Relaxed structures: Na6CdGe2

One point defect at a time was put into Na6CdGe2: Ge vacancy; Cd vacancy; Na-on-Cd antisite. The perfect cell has 36 atoms. Its lattice was held, and the atoms relaxed.

A neutral Ge vacancy in Na6CdGe2 (C2/m), 36-atom cell, relaxed in r2SCAN:
35
Lattice="0 10.3806 0 -1.5815 -5.1903 9.0374 10.0305 5.1903 -0.0586" pbc="T T T"
Cd 10 10.381 -0.021
Cd 0.134 0 0.203
Na 1.955 2.592 0.685
Na 7.079 5.19 0.713
Na 1.955 7.788 0.685
Na 6.905 10.381 0.674
Na 4.377 5.19 2.128
Ge 6.131 2.614 2.283
Ge 1.257 5.19 2.265
Ge 6.131 7.767 2.283
Na 4.283 10.381 2.398
Na 9.256 7.931 2.492
Na 9.256 12.83 2.492
Na 2.872 2.933 3.817
Na 7.345 5.19 3.835
Na 2.872 7.447 3.817
Na 7.3 10.381 3.825
Na 1.12 0 4.948
Na 0.665 5.19 5.2
Na 5.89 2.576 5.31
Na 5.89 7.805 5.31
Na -0.893 -2.487 6.552
Na 4.151 0 6.552
Na -0.893 2.487 6.552
Na 4.094 5.19 6.561
Ge 2.245 2.59 6.658
Ge 2.245 7.791 6.658
Ge 7.161 5.19 6.793
Ge 7.362 10.381 6.821
Na 1.381 0 8.085
Na 1.451 5.19 8.103
Na 6.535 2.569 8.354
Na 6.535 7.811 8.354
Cd 3.405 2.607 8.976
Cd 3.405 7.773 8.976

A neutral Cd vacancy in Na6CdGe2 (C2/m), 36-atom cell, relaxed in r2SCAN:
{"group": "C2/m", "cell": {"a": 18.349, "b": 10.381, "c": 12.329, "beta": 126.82}, "sites": [["Cd", "2b", 0, 0.5, 0], ["Cd", "4f", 0.25, 0.25, 0.5], ["Ge", "4i", 0.0334, 0.5, 0.8238], ["Ge", "4i", 0.0551, 0, 0.8608], ["Ge", "8j", 0.2121, 0.2521, 0.6704], ["Na", "4i", 0.1042, 0, 0.4522], ["Na", "4i", 0.1276, 0.5, 0.5012], ["Na", "4i", 0.129, 0, 0.1628], ["Na", "4i", 0.1817, 0, 0.7897], ["Na", "4i", 0.1827, 0.5, 0.2865], ["Na", "4i", 0.2041, 0.5, 0.8365], ["Na", "8j", 0.0459, 0.2568, 0.671], ["Na", "8j", 0.0645, 0.2453, 0.2079], ["Na", "8j", 0.1514, 0.2678, 0.0165]]}

A neutral Cd vacancy in Na6CdGe2 (C2/m), 36-atom cell, relaxed in PBEsol:
{"group": "C2/m", "cell": {"a": 18.331, "b": 10.328, "c": 12.273, "beta": 126.42}, "sites": [["Cd", "2b", 0, 0.5, 0], ["Cd", "4f", 0.25, 0.25, 0.5], ["Ge", "4i", 0.0321, 0.5, 0.8221], ["Ge", "4i", 0.0548, 0, 0.8669], ["Ge", "8j", 0.2111, 0.2528, 0.6703], ["Na", "4i", 0.1033, 0, 0.4504], ["Na", "4i", 0.1259, 0.5, 0.5001], ["Na", "4i", 0.1377, 0, 0.1763], ["Na", "4i", 0.1784, 0, 0.7877], ["Na", "4i", 0.1839, 0.5, 0.2877], ["Na", "4i", 0.2029, 0.5, 0.8385], ["Na", "8j", 0.0438, 0.258, 0.6688], ["Na", "8j", 0.0641, 0.2457, 0.2035], ["Na", "8j", 0.1525, 0.2689, 0.0166]]}

A neutral Na-on-Cd antisite in Na6CdGe2 (C2/m), 36-atom cell, relaxed in r2SCAN:
{"group": "C2/m", "cell": {"a": 18.349, "b": 10.381, "c": 12.329, "beta": 126.82}, "sites": [["Cd", "2b", 0, 0.5, 0], ["Cd", "4f", 0.25, 0.25, 0.5], ["Ge", "4i", 0.0472, 0, 0.8211], ["Ge", "4i", 0.049, 0.5, 0.8419], ["Ge", "8j", 0.2137, 0.2547, 0.6699], ["Na", "2a", 0, 0, 0], ["Na", "4i", 0.0993, 0, 0.4876], ["Na", "4i", 0.1005, 0.5, 0.4778], ["Na", "4i", 0.1809, 0, 0.3015], ["Na", "4i", 0.1825, 0.5, 0.291], ["Na", "4i", 0.2079, 0.5, 0.8261], ["Na", "4i", 0.2127, 0, 0.8345], ["Na", "8j", 0.0587, 0.2423, 0.6834], ["Na", "8j", 0.0633, 0.2507, 0.2195], ["Na", "8j", 0.1468, 0.2452, 0.0187]]}

A neutral Na-on-Cd antisite in Na6CdGe2 (C2/m), 36-atom cell, relaxed in PBEsol:
{"group": "C2/m", "cell": {"a": 18.331, "b": 10.328, "c": 12.273, "beta": 126.42}, "sites": [["Cd", "2b", 0, 0.5, 0], ["Cd", "4f", 0.25, 0.25, 0.5], ["Ge", "4i", 0.0465, 0, 0.8184], ["Ge", "4i", 0.0485, 0.5, 0.8406], ["Ge", "8j", 0.2144, 0.2549, 0.6715], ["Na", "2a", 0, 0, 0], ["Na", "4i", 0.0994, 0, 0.4898], ["Na", "4i", 0.1003, 0.5, 0.4789], ["Na", "4i", 0.1811, 0, 0.3036], ["Na", "4i", 0.1823, 0.5, 0.2926], ["Na", "4i", 0.2078, 0.5, 0.8262], ["Na", "4i", 0.2133, 0, 0.8357], ["Na", "8j", 0.0576, 0.2434, 0.6813], ["Na", "8j", 0.0637, 0.2506, 0.2175], ["Na", "8j", 0.147, 0.2447, 0.0169]]}

A neutral Na-on-Cd antisite in Na6CdGe2 (C2/m), 36-atom cell, relaxed in r2SCAN+SOC:
{"group": "C2/m", "cell": {"a": 18.352, "b": 10.375, "c": 12.326, "beta": 126.82}, "sites": [["Cd", "2b", 0, 0.5, 0], ["Cd", "4f", 0.25, 0.25, 0.5], ["Ge", "4i", 0.0472, 0, 0.8211], ["Ge", "4i", 0.049, 0.5, 0.842], ["Ge", "8j", 0.2137, 0.2547, 0.6699], ["Na", "2a", 0, 0, 0], ["Na", "4i", 0.0994, 0, 0.4876], ["Na", "4i", 0.1005, 0.5, 0.4778], ["Na", "4i", 0.1811, 0, 0.3016], ["Na", "4i", 0.1825, 0.5, 0.291], ["Na", "4i", 0.208, 0.5, 0.8262], ["Na", "4i", 0.2127, 0, 0.8344], ["Na", "8j", 0.0588, 0.2425, 0.6836], ["Na", "8j", 0.0633, 0.2507, 0.2197], ["Na", "8j", 0.1467, 0.2455, 0.0187]]}
